Relaxed structures: Cu3TaSe2Te2

In Cu3TaSe2Te2, every Cu atom was replaced by Ag or Au. Each began in the structure of Cu3TaSe2Te2, and the atoms and the lattice relaxed within its symmetry.

Cu3TaSe2Te2 (Cmm2), relaxed in LDA (ABINIT):
{"group": "Cmm2", "cell": {"a": 7.911, "b": 8.112, "c": 5.627}, "sites": [["Cu", "2a", 0, 0, 0.0005], ["Cu", "4c", 0.25, 0.25, 0.5141], ["Se", "4e", 0, 0.2436, 0.7563], ["Ta", "2a", 0, 0, 0.507], ["Te", "4d", 0.2277, 0.5, 0.2393]]}

Au3TaSe2Te2 (Cmm2), relaxed in LDA (ABINIT):
{"group": "Cmm2", "cell": {"a": 8.321, "b": 8.743, "c": 6.012}, "sites": [["Au", "2a", 0, 0, 0.0152], ["Au", "4c", 0.25, 0.25, 0.5031], ["Se", "4e", 0, 0.2289, 0.7476], ["Ta", "2a", 0, 0, 0.5094], ["Te", "4d", 0.23, 0.5, 0.2505]]}
